Relaxed structures: BiTeO4

In BiTeO4, one Bi atom in 8 (site 3 of 3) was replaced by As, Sb or Pb. All runs used one cell of 48 atoms, in which the atoms and the lattice relaxed.

BiTeO4 (P1), relaxed in r2SCAN (our DFT code):
48
Lattice="6.4001 -2.8045 0.0444 2.0498 2.8052 9.3725 -6.4017 -8.417 -0.0438" pbc="T T T"
Bi -0.002 -11.176 0
Bi -0.001 -5.565 0
O -1.407 -9.322 0.867
Bi -3.951 -5.525 0.895
O -1.406 -3.711 0.867
Bi 2.45 -2.719 0.939
O -1.868 -6.733 1.172
O 4.533 -3.927 1.216
O -4.723 -7.544 1.454
O 1.678 -4.737 1.498
O 0.563 -7.435 1.562
O 0.564 -1.824 1.561
Te -1.088 -8.081 2.328
Te -1.087 -2.471 2.328
O -2.854 -8.637 3.073
O 3.547 -5.831 3.118
O -3.85 -5.894 3.21
O 2.551 -3.088 3.254
O -0.298 -9.484 3.36
Te -4.557 -7.643 3.389
Te 1.844 -4.837 3.433
O -0.297 -3.873 3.36
O -0.887 -6.877 3.8
O -0.886 -1.267 3.8
Bi -2.178 -5.182 4.665
Bi 4.223 -2.376 4.709
O -3.466 -6.877 5.531
O 2.935 -4.07 5.575
Te 0.202 -7.643 5.939
Te 0.203 -2.033 5.939
O 2.347 -6.677 6.013
O 2.347 -1.067 6.012
O -0.504 -5.894 6.119
O 5.897 -3.088 6.163
O -1.498 -3.027 6.256
O 4.903 -0.221 6.3
Te 3.136 -5.276 7.045
Te 3.137 0.335 7.045
O 1.484 -4.629 7.811
O 1.485 0.982 7.811
O 0.37 -7.543 7.874
O 0.371 -1.932 7.874
O -2.485 -6.734 8.158
O 3.916 -3.928 8.202
Bi -0.401 -5.525 8.434
O 3.454 -6.516 8.506
Bi 5.999 -2.718 8.478
O 3.455 -0.906 8.506

BiTeO4 (P1), relaxed in PBEsol (our DFT code):
48
Lattice="6.3907 -2.803 0.0143 2.0032 2.8035 9.3009 -6.3916 -8.4113 -0.014" pbc="T T T"
Bi -0.001 -11.181 0
Bi -0.001 -5.574 0
O -1.411 -9.353 0.898
Bi -3.929 -5.545 0.902
O -1.41 -3.746 0.898
Bi 2.462 -2.741 0.917
O -1.865 -6.73 1.176
O 4.526 -3.926 1.19
O -4.709 -7.55 1.471
O 0.572 -7.429 1.546
O 1.682 -4.746 1.485
O 0.572 -1.822 1.546
Te -1.073 -8.08 2.335
Te -1.072 -2.473 2.335
O -2.829 -8.646 3.115
O 3.562 -5.841 3.129
O -3.847 -5.862 3.199
O 2.545 -3.058 3.213
O -0.283 -9.48 3.412
Te -4.548 -7.625 3.441
O -0.282 -3.873 3.412
Te 1.843 -4.82 3.455
O -0.846 -6.858 3.814
O -0.846 -1.251 3.813
Bi -2.195 -5.093 4.644
Bi 4.196 -2.288 4.658
O -3.542 -6.858 5.474
O 2.849 -4.054 5.488
Te 0.158 -7.625 5.846
Te 0.159 -2.018 5.846
O 2.285 -6.676 5.889
O 2.285 -1.068 5.888
O -0.543 -5.862 6.089
O 5.848 -3.058 6.103
O -1.559 -3.039 6.173
O 4.832 -0.235 6.187
Te 3.074 -5.276 6.966
Te 3.075 0.331 6.966
O 0.321 -7.549 7.816
O 1.429 -4.625 7.754
O 0.321 -1.942 7.816
O 1.43 0.982 7.754
O -2.524 -6.731 8.112
O 3.868 -3.927 8.126
O 3.412 -6.549 8.403
Bi -0.46 -5.544 8.385
Bi 5.932 -2.74 8.399
O 3.412 -0.942 8.403

BiTeO4 (P1), relaxed in SG4 (VASP):
48
Lattice="6.3866 -2.804 0.0178 2.0072 2.8047 9.2826 -6.3881 -8.4151 -0.0174" pbc="T T T"
Bi -0.002 -11.19 0
Bi -0.001 -5.58 0
O -1.408 -9.361 0.902
Bi -3.922 -5.552 0.893
O -1.408 -3.751 0.902
Bi 2.465 -2.746 0.91
O -1.86 -6.732 1.181
O 4.528 -3.926 1.198
O -4.699 -7.556 1.466
O 0.574 -7.436 1.539
O 1.688 -4.751 1.484
O 0.574 -1.827 1.539
Te -1.067 -8.085 2.333
Te -1.066 -2.476 2.333
O -2.819 -8.641 3.116
O 3.568 -5.836 3.133
O -3.843 -5.86 3.188
O 2.544 -3.054 3.205
O -0.273 -9.484 3.411
Te -4.543 -7.624 3.441
O -0.272 -3.875 3.411
Te 1.845 -4.818 3.458
O -0.835 -6.863 3.814
O -0.835 -1.253 3.814
Bi -2.192 -5.088 4.633
Bi 4.196 -2.282 4.651
O -3.546 -6.862 5.453
O 2.842 -4.057 5.47
Te 0.159 -7.624 5.824
Te 0.16 -2.015 5.824
O 2.279 -6.679 5.871
O 2.28 -1.069 5.871
O -0.54 -5.86 6.078
O 5.848 -3.054 6.096
O -1.561 -3.032 6.151
O 4.826 -0.227 6.168
Te 3.073 0.33 6.95
Te 3.072 -5.28 6.95
O 1.431 -4.631 7.743
O 1.432 0.978 7.743
O 0.318 -7.555 7.799
O 0.319 -1.946 7.799
O -2.522 -6.733 8.086
O 3.865 -3.928 8.103
O 3.413 -6.556 8.381
Bi -0.459 -5.551 8.372
Bi 5.928 -2.746 8.39
O 3.414 -0.946 8.38

BiTeO4 (P1), relaxed in r2SCAN+rVV10 (our DFT code):
48
Lattice="6.374 -2.7759 0.0448 2.0423 2.7765 9.3332 -6.3752 -8.3305 -0.0445" pbc="T T T"
Bi -0.001 -11.041 0
Bi -0.001 -5.488 0
O -1.404 -9.221 0.855
Bi -3.908 -5.445 0.911
O -1.403 -3.667 0.855
Bi 2.467 -2.668 0.956
O -1.862 -6.636 1.196
O 4.513 -3.859 1.241
O -4.68 -7.474 1.441
O 1.695 -4.696 1.486
O 0.565 -7.349 1.562
O 0.565 -1.796 1.562
Te -1.08 -8 2.321
Te -1.079 -2.447 2.321
O -2.834 -8.571 3.069
O 3.541 -5.793 3.113
O -3.854 -5.823 3.202
O 2.521 -3.045 3.247
O -0.286 -9.42 3.339
O -0.286 -3.866 3.339
Te -4.554 -7.579 3.381
Te 1.821 -4.802 3.426
O -0.868 -6.823 3.808
O -0.867 -1.27 3.807
Bi -2.168 -5.109 4.645
Bi 4.207 -2.331 4.689
O -3.466 -6.823 5.482
O 2.909 -4.045 5.527
Te 0.219 -7.58 5.907
Te 0.219 -2.026 5.907
O 2.328 -6.642 5.994
O 2.329 -1.089 5.994
O -0.481 -5.823 6.087
O 5.894 -3.045 6.132
O -1.499 -3.018 6.221
O 4.876 -0.241 6.265
Te 3.12 -5.223 7.012
Te 3.121 0.33 7.012
O 0.346 -7.473 7.847
O 1.475 -4.572 7.771
O 0.347 -1.92 7.847
O 1.476 0.981 7.771
O -2.472 -6.637 8.094
O 3.903 -3.86 8.138
Bi -0.426 -5.445 8.378
Bi 5.949 -2.668 8.422
O 3.445 -6.444 8.479
O 3.445 -0.891 8.479

BiTeO4 (P1), relaxed in HSE06 (our DFT code):
48
Lattice="6.379 -2.822 0.0534 2.0561 2.8223 9.3784 -6.3802 -8.4687 -0.0527" pbc="T T T"
Bi -0.002 -11.281 0.001
Bi -0.001 -5.636 0
O -1.397 -9.38 0.876
Bi -3.967 -5.587 0.857
O -1.397 -3.735 0.876
Bi 2.413 -2.764 0.91
O -1.854 -6.806 1.139
O 4.525 -3.983 1.192
O -4.73 -7.584 1.45
O 0.559 -7.492 1.546
O 1.65 -4.761 1.503
O 0.56 -1.847 1.545
Te -1.088 -8.13 2.323
Te -1.088 -2.485 2.323
O -2.848 -8.653 3.059
O 3.532 -5.83 3.112
O -3.816 -5.944 3.196
O 2.564 -3.121 3.25
O -0.286 -9.501 3.357
Te -4.537 -7.669 3.365
Te 1.842 -4.846 3.419
O -0.285 -3.856 3.357
O -0.892 -6.899 3.764
O -0.891 -1.254 3.764
Bi -2.163 -5.262 4.663
Bi 4.216 -2.439 4.716
O -3.433 -6.898 5.564
O 2.947 -4.075 5.617
Te 0.211 -7.669 5.96
O 2.341 -6.678 6.022
Te 0.212 -2.024 5.959
O 2.341 -1.032 6.021
O -0.51 -5.943 6.13
O 5.87 -3.12 6.183
O -1.476 -3.008 6.267
O 4.903 -0.185 6.32
Te 3.143 -5.307 7.056
Te 3.143 0.338 7.056
O 1.495 -4.67 7.834
O 1.496 0.975 7.833
O 0.406 -7.583 7.875
O 0.406 -1.938 7.875
O -2.47 -6.808 8.188
O 3.909 -3.984 8.241
O 3.452 -6.558 8.503
Bi -0.358 -5.587 8.469
Bi 6.022 -2.764 8.522
O 3.453 -0.912 8.503

Pb substituting for Bi (site 3 of 3) in BiTeO4 (P1), 1 in 8, spin-polarized, relaxed in r2SCAN (our DFT code):
48
Lattice="6.3588 -2.7831 0.0425 2.0438 2.8054 9.446 -6.3945 -8.4307 -0.0371" pbc="T T T"
Bi -0.03 -11.188 0.006
Bi -0.016 -5.58 0.008
O -1.427 -9.291 0.864
Pb -3.928 -5.535 0.889
O -1.502 -3.738 0.885
Bi 2.427 -2.683 0.953
O -1.89 -6.701 1.127
O 4.45 -3.917 1.205
O -4.745 -7.641 1.457
O 1.634 -4.714 1.504
O 0.494 -1.866 1.529
O 0.513 -7.363 1.566
Te -1.125 -8.072 2.341
Te -1.146 -2.479 2.34
O -2.858 -8.635 3.086
O -3.871 -5.926 3.242
O 3.481 -5.799 3.162
O -0.279 -9.472 3.349
O 2.481 -3.079 3.311
Te -4.628 -7.658 3.36
Te 1.736 -4.817 3.419
O -0.314 -3.885 3.351
O -0.918 -6.863 3.797
O -0.897 -1.261 3.787
Bi -2.219 -5.222 4.708
Bi 4.171 -2.401 4.755
O -3.458 -6.845 5.655
O 2.937 -4.01 5.719
Te 0.219 -7.631 6.014
Te 0.243 -2.025 6.011
O 2.312 -6.644 6.068
O 2.346 -1.051 6.083
O -0.517 -5.892 6.161
O 5.859 -3.074 6.203
O -1.468 -3.033 6.317
O 4.904 -0.2 6.348
Te 3.14 -5.277 7.123
Te 3.155 0.345 7.117
O 0.364 -7.526 7.936
O 1.499 -4.627 7.909
O 0.391 -1.924 7.93
O 1.505 0.966 7.903
O -2.469 -6.748 8.277
O 3.935 -3.97 8.36
Bi -0.427 -5.5 8.483
O -2.907 -3.777 8.503
Bi 5.95 -2.687 8.542
O 3.499 -0.902 8.571

Pb substituting for Bi (site 3 of 3) in BiTeO4 (P1), 1 in 8, spin-polarized, relaxed in PBEsol (our DFT code) (doubtful):
48
Lattice="6.3596 -2.7819 0.011 1.9972 2.8025 9.3409 -6.3956 -8.4278 -0.0032" pbc="T T T"
Bi -0.037 -11.192 0.012
O -1.454 -9.332 0.9
Pb -3.924 -5.563 0.893
O -1.486 -3.765 0.914
Bi 2.442 -2.71 0.928
O -1.874 -6.68 1.154
O 4.467 -3.91 1.192
O -4.738 -7.647 1.487
O 0.513 -7.388 1.515
O 1.644 -4.726 1.5
O 0.517 -1.86 1.521
Te -1.11 -8.077 2.346
Te -1.114 -2.481 2.351
O -2.839 -8.64 3.135
O -3.879 -5.887 3.228
O 3.514 -5.809 3.168
O 2.49 -3.038 3.252
O -0.283 -9.477 3.401
Te -4.61 -7.639 3.419
O -0.298 -3.883 3.411
Te 1.77 -4.797 3.452
O -0.865 -6.856 3.818
O -0.848 -1.251 3.815
Bi -2.24 -5.134 4.671
Bi 4.146 -2.295 4.691
O -3.543 -6.841 5.562
O 2.845 -4.013 5.576
Te 0.157 -7.623 5.891
O 2.251 -6.651 5.91
Te 0.167 -2.016 5.879
O 2.291 -1.058 5.929
O -0.567 -5.867 6.114
O 5.808 -3.043 6.126
O -1.542 -3.05 6.205
O 4.836 -0.222 6.214
Te 3.068 -5.281 7.009
Te 3.088 0.34 7.006
O 0.309 -7.535 7.85
O 1.433 -4.624 7.81
O 0.333 -1.935 7.839
O 1.443 0.967 7.81
O -2.52 -6.753 8.201
O 3.883 -3.97 8.234
Bi -0.49 -5.524 8.405
O -2.955 -3.813 8.393
Bi 5.893 -2.713 8.431
O 3.443 -0.942 8.438
Bi 1.982 -2.766 9.338

Pb substituting for Bi (site 3 of 3) in BiTeO4 (P1), 1 in 8, spin-polarized, relaxed in r2SCAN+rVV10 (our DFT code):
48
Lattice="6.3437 -2.7592 0.0419 2.0351 2.7738 9.392 -6.37 -8.3372 -0.0359" pbc="T T T"
Bi -0.023 -11.045 0.008
Bi -0.012 -5.493 0.004
O -1.412 -9.192 0.853
Pb -3.887 -5.449 0.906
O -1.517 -3.697 0.876
Bi 2.444 -2.633 0.972
O -1.873 -6.607 1.152
O 4.44 -3.851 1.23
O -4.701 -7.567 1.448
O 1.657 -4.672 1.496
O 0.492 -1.852 1.519
O 0.531 -7.281 1.567
Te -1.104 -7.989 2.332
Te -1.14 -2.455 2.331
O -2.831 -8.567 3.078
O -3.864 -5.85 3.229
O 3.481 -5.759 3.163
O -0.268 -9.405 3.332
O -0.315 -3.878 3.329
O 2.458 -3.031 3.298
Te -4.607 -7.59 3.357
Te 1.729 -4.78 3.417
O -0.89 -6.805 3.804
O -0.874 -1.261 3.791
Bi -2.203 -5.136 4.68
Bi 4.169 -2.348 4.721
O -3.454 -6.793 5.589
O 2.921 -3.987 5.654
Te 0.232 -7.567 5.968
O 2.301 -6.609 6.036
Te 0.253 -2.018 5.964
O 2.329 -1.076 6.047
O -0.493 -5.819 6.122
O 5.862 -3.036 6.16
O -1.474 -3.023 6.275
O 4.879 -0.228 6.302
Te 3.129 -5.225 7.078
Te 3.139 0.336 7.071
O 1.495 0.96 7.847
O 0.344 -7.457 7.896
O 1.493 -4.57 7.854
O 0.368 -1.91 7.889
O -2.456 -6.653 8.199
O 3.926 -3.907 8.288
Bi -0.447 -5.422 8.416
O -2.9 -3.731 8.466
Bi 5.908 -2.637 8.468
O 3.485 -0.895 8.528
